Crystal record: CdB2PbO6 (R-3)

CdB2PbO6 was modelled from CdB2GeO6 (R-3) by replacing Ge by Pb.

We optimised the atoms and lattice with plane-wave r2SCAN in our DFT code, keeping the symmetry. We then ran G0W0@r2SCAN (VASP) on the result. For comparison we relaxed it with PBEsol (VASP).

Computing times, on virtual CPUs of a shared AMD EPYC server
Method | k-points | One run
r2SCAN (our DFT code) | 6×6×6 | 33 s on 1 CPU
PBEsol (VASP) | 6×6×6 | not given
r2SCAN+rVV10 (our DFT code) | 6×6×6 | 24 s on 1 CPU
HSE06 (our DFT code) | 4×4×4 | 52 s on 1 CPU
revPBE0 (our DFT code) | 4×4×4 | 47 s on 1 CPU
G0W0@r2SCAN (VASP) | 4×4×4 | not given
evGW0@r2SCAN (VASP) | 4×4×4 | not given
G0W0+BSE (VASP) | 5×5×5 | not given
One run is the wall time to compute the 10-atom cell from scratch, at fixed geometry with those k-points, plus any analysis of its bands, orbitals and charges, which differs between methods. Semilocal runs correct the energies, forces and stresses of HSE06 (our DFT code) and revPBE0 (our DFT code) for a coarse k-mesh, and a single run's time leaves them out. The time of a method with +BSE in its name includes its semilocal bands and screening, but not the run whose gap it borrows.

The G0W0@r2SCAN gap is rough, as its basis and k-mesh aren't fully converged. Spin-orbit coupling is left out of the properties listed below, though the crystal holds Pb.

The crystal is trigonal (R-3). Its primitive cell in POSCAR format:
CdB2PbO6
1.0
2.467 1.4243 5.362
-2.467 1.4243 5.362
0 -2.8487 5.362
B O Pb Cd
2 6 1 1
Direct
0.7554 0.7554 0.7554
0.2446 0.2446 0.2446
0.4796 0.7456 0.0372
0.5204 0.2544 0.9628
0.7456 0.0372 0.4796
0.2544 0.9628 0.5204
0.0372 0.4796 0.7456
0.9628 0.5204 0.2544
0.5 0.5 0.5
0 0 0

At 0 K, r2SCAN finds no imaginary vibration at the zone centre.

Property | r2SCAN | G0W0@r2SCAN | PBEsol
Band gap (eV) | 1.78 | 2.83 | 1.24
Formation energy (eV/atom) | −1.897 | n/a | −1.784
Volume per atom (Å³) | 11.30 | n/a | 11.34
Mean static permittivity | 11.2 | n/a | 12.0
Bulk modulus (GPa) | n/a | n/a | 127
Harmonic-mean electron mass (m_e) | 0.515 | n/a | 0.477

In r2SCAN the gap is indirect; the valence edge is mainly O p. The self-consistent evGW0@r2SCAN in the program VASP gives a band gap of 2.97 eV. revPBE0 typically makes a semiconductor's gap 0.6 eV too wide. The hybrid revPBE0 in our DFT code disagrees on the band gap, giving 3.66 eV. Excitons were added by the Bethe-Salpeter equation (G0W0+BSE, in VASP), on r2SCAN bands moved rigidly to the gap of G0W0@r2SCAN. The equation's k-mesh and limited bands can put its refractive index 5% off, or 10% near the absorption edge. Too narrow a borrowed gap puts the excitons too low by as much, and an index too high. In G0W0+BSE, the mean refractive index at 589 nm is 2.19.